Relaxed structures: Mg2Ir2Si

In Mg2Ir2Si, one Ir atom in 12 was replaced by Ag or Au. All runs used one cell of 30 atoms, in which the atoms and the lattice relaxed.

Mg2Ir2Si (C2/m), relaxed in r2SCAN (our DFT code):
{"group": "C2/m", "cell": {"a": 8.632, "b": 8.631, "c": 4.357, "beta": 90.05}, "sites": [["Ir", "4h", 0, 0.3511, 0.5], ["Ir", "4i", 0.1488, 0, 0.5002], ["Mg", "4g", 0, 0.1647, 0], ["Mg", "4i", 0.1644, 0.5, 0.9997], ["Si", "4f", 0.25, 0.25, 0.5]]}

Mg2Ir2Si (C2/m), relaxed in PBEsol (our DFT code):
{"group": "C2/m", "cell": {"a": 8.616, "b": 8.614, "c": 4.352, "beta": 90.05}, "sites": [["Ir", "4h", 0, 0.3516, 0.5], ["Ir", "4i", 0.1483, 0, 0.5002], ["Mg", "4g", 0, 0.1652, 0], ["Mg", "4i", 0.1649, 0.5, 0.9997], ["Si", "4f", 0.25, 0.25, 0.5]]}

Mg2Ir2Si (C2/m), relaxed in OFR2 (VASP):
{"group": "C2/m", "cell": {"a": 8.627, "b": 8.625, "c": 4.325, "beta": 90.04}, "sites": [["Ir", "4h", 0, 0.3515, 0.5], ["Ir", "4i", 0.1484, 0, 0.5001], ["Mg", "4g", 0, 0.1645, 0], ["Mg", "4i", 0.1643, 0.5, 0.9999], ["Si", "4f", 0.25, 0.25, 0.5]]}

Mg2Ir2Si (C2/m), relaxed in HSE06 (our DFT code):
{"group": "C2/m", "cell": {"a": 8.596, "b": 8.595, "c": 4.37, "beta": 90.03}, "sites": [["Ir", "4h", 0, 0.3501, 0.5], ["Ir", "4i", 0.1498, 0, 0.5001], ["Mg", "4g", 0, 0.1647, 0], ["Mg", "4i", 0.1645, 0.5, 0.9999], ["Si", "4f", 0.25, 0.25, 0.5]]}

Ag substituting for Ir in Mg2Ir2Si (C2/m), 1 in 12, relaxed in r2SCAN (our DFT code):
30
Lattice="6.1008 -0.0125 4.3793 -0.0125 6.1008 4.3793 -6.0946 -6.0946 4.3882" pbc="T T T"
Si 0.016 0.018 2.013
Mg -1.982 -0.967 4.333
Mg -4.039 -5.042 4.384
Mg 1.006 -2.051 4.374
Mg 4.029 -1.048 4.385
Mg 2.009 0.972 4.385
Mg -1.005 2.052 4.368
Mg 0.987 4.044 4.419
Ag -4.015 -0.958 6.374
Si 3.062 3.06 6.392
Ir 0.896 -4.015 6.513
Ir -0.959 -2.16 6.513
Si -0.005 -0.022 6.537
Ir -2.146 -5.202 6.552
Ir -5.155 -3.912 6.568
Ir 2.16 -0.897 6.582
Ir -2.134 0.922 6.572
Ir 3.971 0.914 6.58
Ir 0.903 2.14 6.563
Ir -0.917 3.96 6.563
Ir 2.139 5.196 6.562
Si -3.011 -3.126 7.082
Mg 0.936 -2.121 8.614
Mg 2.077 1.063 8.712
Mg -1.013 -4.07 8.803
Mg -1.998 -0.995 8.764
Mg -1.02 2.037 8.759
Ir -0.868 -2.111 10.948
Si 3.022 3.04 10.916
Si -0.081 0.033 11.462

Ag substituting for Ir in Mg2Ir2Si (C2/m), 1 in 12, relaxed in PBEsol (our DFT code):
30
Lattice="6.0823 -0.0124 4.3731 -0.0124 6.0823 4.3731 -6.0775 -6.0775 4.3837" pbc="T T T"
Si 0.017 0.021 1.987
Mg -1.979 -0.97 4.329
Mg -4.012 -5.015 4.382
Mg 1.003 -2.044 4.363
Mg 1.989 0.958 4.377
Mg -1.007 2.04 4.36
Mg 0.983 4.031 4.413
Ag -4.011 -0.964 6.376
Si 3.056 3.052 6.36
Ir -2.135 -5.182 6.549
Ir 0.887 -4.005 6.509
Ir -0.957 -2.161 6.509
Si -0.007 -0.023 6.519
Ir 2.137 5.184 6.55
Ir -5.139 -3.897 6.56
Ir 2.154 -0.893 6.567
Ir -2.14 0.907 6.563
Ir 3.956 0.908 6.566
Ir 0.9 2.137 6.552
Ir -0.911 3.947 6.552
Si -3.004 -3.112 7.105
Mg 0.939 -2.108 8.608
Mg 2.064 1.056 8.702
Mg -1.018 2.029 8.745
Mg 3.993 5.024 8.75
Mg -1.007 -4.055 8.795
Mg -1.98 -0.977 8.755
Ir -0.862 -2.104 10.933
Si 3.012 3.028 10.892
Si -0.077 0.03 11.478

Ag substituting for Ir in Mg2Ir2Si (C2/m), 1 in 12, relaxed in OFR2 (VASP):
30
Lattice="6.09 -0.0097 4.3494 -0.0097 6.09 4.3494 -6.0847 -6.0847 4.3554" pbc="T T T"
Si 0.018 0.023 1.987
Mg 1 -2.05 4.339
Mg -1.986 -0.968 4.301
Mg -1.002 2.048 4.339
Mg -4.019 -5.029 4.351
Mg 1.999 0.96 4.353
Mg 0.988 4.038 4.39
Ag -4.014 -0.965 6.322
Si 3.064 3.058 6.337
Ir -2.137 -5.187 6.508
Ir 0.888 -4.007 6.464
Ir -5.142 -3.899 6.519
Ir -0.957 -2.162 6.464
Ir 2.158 -0.892 6.53
Si -0.007 -0.022 6.479
Ir -2.143 0.907 6.526
Ir 3.962 0.912 6.534
Ir 0.904 2.141 6.515
Ir -0.909 3.953 6.515
Ir 2.143 5.193 6.517
Si -3.007 -3.111 7.072
Mg 0.936 -2.114 8.548
Mg -1.003 -4.053 8.746
Mg -1.989 -0.979 8.701
Mg 2.073 1.054 8.651
Mg -1.014 2.035 8.693
Mg 4 5.039 8.702
Si 3.018 3.033 10.828
Ir -0.859 -2.102 10.868
Si -0.071 0.033 11.421

Ag substituting for Ir in Mg2Ir2Si (C2/m), 1 in 12, relaxed in HSE06 (our DFT code):
30
Lattice="6.0712 -0.0177 4.3947 -0.0177 6.0712 4.3947 -6.0645 -6.0645 4.4101" pbc="T T T"
Si 0.018 0.013 2.023
Mg -1.963 -0.964 4.343
Mg -4.01 -5.003 4.412
Mg 1.002 -2.042 4.393
Mg 1.987 0.954 4.399
Mg -1.006 2.039 4.385
Mg 0.976 4.021 4.443
Ag -3.999 -0.954 6.396
Si 3.04 3.044 6.418
Ir 0.896 -4.018 6.539
Ir -0.974 -2.148 6.539
Ir -2.122 -5.166 6.579
Ir -5.131 -3.896 6.597
Ir 2.147 -0.897 6.616
Si -0.006 -0.031 6.552
Ir -2.118 0.926 6.599
Ir 3.961 0.917 6.6
Ir 0.898 2.118 6.582
Ir -0.926 3.942 6.582
Ir 2.123 5.167 6.583
Si -3.002 -3.116 7.136
Mg 0.927 -2.117 8.636
Mg 2.063 1.063 8.738
Mg -1.007 -4.051 8.841
Mg -1.976 -0.983 8.807
Mg -1.018 2.027 8.797
Mg 3.981 5.013 8.794
Si 2.996 3.021 10.947
Ir -0.87 -2.104 10.992
Si -0.09 0.025 11.53

Au substituting for Ir in Mg2Ir2Si (C2/m), 1 in 12, relaxed in r2SCAN (our DFT code):
30
Lattice="6.0975 -0.0094 4.3863 -0.0094 6.0975 4.3863 -6.0888 -6.0888 4.3874" pbc="T T T"
Si 0.016 0.015 2.005
Mg -1.994 -0.977 4.342
Mg -4.04 -5.043 4.391
Mg 1.007 -2.046 4.374
Mg 4.036 -1.039 4.389
Mg 2.014 0.982 4.389
Mg -1.002 2.051 4.374
Mg 0.997 4.05 4.422
Au -4.005 -0.951 6.371
Si 3.059 3.06 6.391
Ir -2.138 -5.191 6.546
Ir 0.898 -3.996 6.53
Ir -0.943 -2.156 6.53
Si 0.002 -0.02 6.531
Ir -5.16 -3.916 6.578
Ir 2.166 -0.888 6.571
Ir -2.134 0.92 6.581
Ir 3.971 0.918 6.589
Ir 0.902 2.138 6.577
Ir -0.916 3.955 6.577
Ir 2.141 5.195 6.576
Si -3.012 -3.11 7.087
Mg 0.956 -2.097 8.633
Mg 2.067 1.051 8.729
Mg -1.007 -4.06 8.803
Mg -1.999 -0.996 8.778
Mg -1.015 2.038 8.768
Si 3.024 3.046 10.918
Ir -0.872 -2.116 10.964
Si -0.066 0.032 11.473

Au substituting for Ir in Mg2Ir2Si (C2/m), 1 in 12, relaxed in PBEsol (our DFT code):
30
Lattice="6.0796 -0.0105 4.3795 -0.0105 6.0796 4.3795 -6.0727 -6.0727 4.3846" pbc="T T T"
Si 0.017 0.017 1.981
Mg -1.987 -0.978 4.337
Mg -4.014 -5.016 4.39
Mg 1.005 -2.04 4.365
Mg 1.993 0.966 4.38
Mg -1.006 2.039 4.366
Mg 0.99 4.035 4.419
Au -4.002 -0.957 6.377
Si 3.052 3.051 6.361
Ir -2.128 -5.173 6.545
Ir 0.888 -3.99 6.525
Ir -0.945 -2.157 6.525
Si -0.002 -0.022 6.508
Ir -5.144 -3.901 6.569
Ir 2.16 -0.886 6.562
Ir -2.139 0.906 6.575
Ir 3.957 0.912 6.575
Ir 0.897 2.133 6.565
Ir -0.912 3.942 6.565
Ir 2.138 5.183 6.564
Si -3.006 -3.099 7.112
Mg 0.955 -2.09 8.625
Mg 2.056 1.047 8.717
Mg -1.003 -4.048 8.797
Mg -1.981 -0.979 8.77
Mg -1.014 2.031 8.755
Mg 4.001 5.028 8.76
Ir -0.867 -2.11 10.949
Si 3.013 3.033 10.887
Si -0.065 0.028 11.492

Au substituting for Ir in Mg2Ir2Si (C2/m), 1 in 12, relaxed in OFR2 (VASP):
30
Lattice="6.0873 -0.008 4.3563 -0.008 6.0873 4.3563 -6.0792 -6.0792 4.3562" pbc="T T T"
Si 0.018 0.02 1.98
Mg 1.004 -2.044 4.34
Mg -1.995 -0.976 4.313
Mg -1.001 2.047 4.346
Mg -4.02 -5.03 4.36
Mg 2.004 0.97 4.358
Mg 0.996 4.043 4.391
Au -4.007 -0.96 6.313
Si 3.06 3.058 6.337
Ir -2.13 -5.178 6.506
Ir 0.89 -3.991 6.482
Ir -5.147 -3.903 6.53
Ir -0.943 -2.157 6.482
Ir 2.165 -0.883 6.521
Si -0.001 -0.02 6.473
Ir -2.141 0.906 6.54
Ir 3.963 0.915 6.544
Ir 0.901 2.138 6.53
Ir -0.91 3.949 6.53
Ir 2.144 5.192 6.529
Si -3.007 -3.098 7.077
Mg 0.952 -2.095 8.564
Mg -0.999 -4.047 8.747
Mg -1.991 -0.981 8.716
Mg 2.063 1.044 8.669
Mg -1.01 2.038 8.705
Mg 4.01 5.043 8.714
Si 3.019 3.038 10.829
Ir -0.864 -2.108 10.886
Si -0.059 0.032 11.434

Au substituting for Ir in Mg2Ir2Si (C2/m), 1 in 12, relaxed in HSE06 (our DFT code):
30
Lattice="6.0683 -0.0143 4.4004 -0.0143 6.0683 4.4004 -6.0599 -6.0599 4.4086" pbc="T T T"
Si 0.018 0.014 2.023
Mg -4.013 -5.008 4.416
Mg 1.003 -2.038 4.393
Mg -1.979 -0.975 4.353
Mg 1.992 0.965 4.402
Mg -1.003 2.038 4.389
Mg 0.986 4.027 4.445
Au -3.994 -0.953 6.397
Si 3.041 3.045 6.424
Si -0.001 -0.026 6.544
Ir -2.118 -5.159 6.57
Ir 0.898 -3.997 6.553
Ir -5.132 -3.898 6.603
Ir -0.956 -2.143 6.553
Ir 2.153 -0.888 6.601
Ir -2.124 0.918 6.602
Ir 3.96 0.919 6.606
Ir 0.897 2.118 6.595
Ir -0.923 3.938 6.595
Ir 2.123 5.164 6.595
Si -2.999 -3.102 7.139
Mg 0.948 -2.093 8.653
Mg -1.002 -4.043 8.839
Mg -1.981 -0.986 8.817
Mg 2.052 1.048 8.753
Mg -1.015 2.027 8.801
Mg 3.992 5.019 8.803
Si 3.001 3.026 10.944
Ir -0.871 -2.105 11.003
Si -0.075 0.028 11.539
